Computed properties of YCoTeSe (P3m1)

YCoTeSe was modelled from ScCoTeSe (P3m1; itself made from ScTe by substitution) by replacing Sc by Y.

VASP relaxed the cell in LDA, with PBE PAW potentials (Co, Se, Y_sv, Te), a 450 eV cutoff, Gaussian smearing of 0.1 eV. A copy was also relaxed with the machine-learned potential PET-OMat-S.

Computing times, on virtual CPUs of a shared server
Method | k-points | One run
LDA (VASP) | 11×11×6 | 2.8 min on 1 CPU
PET-OMat-S | n/a | under 1 s on 1 CPU
One run is the wall time to compute the 4-atom cell from scratch, at fixed geometry with those k-points, plus any analysis of its bands, orbitals and charges, which differs between methods.

The density of states is a broadened average over interpolated bands, and can be 20% or more from the value at the Fermi level itself. The properties listed below are for a state with no moment on Co. The Fermi velocity is from interpolated bands, which at times puts it 10 to 20% too low.

The crystal is trigonal (P3m1). Its primitive cell in extended XYZ format, in Å:
4
Lattice="3.7545 0 0 -1.8773 3.2515 0 0 0 6.413" pbc="T T T"
Y 0 0 3.333
Co 0 0 6.337
Se 1.877 1.084 5.147
Te 0 2.168 1.215

Method | Formation energy (eV/atom) | Volume per atom (Å³) | Density of states at E_F (states/eV per atom) | Mean Fermi velocity (10⁵ m/s)
LDA | −0.896 | 19.57 | 0.68 | 3.1
PET-OMat-S | −0.843 | 23.73 | n/a | n/a

It has no band gap in LDA, and the states at the Fermi level are mainly Co d.

At 0 K, PET-OMat-S finds it unstable against strain.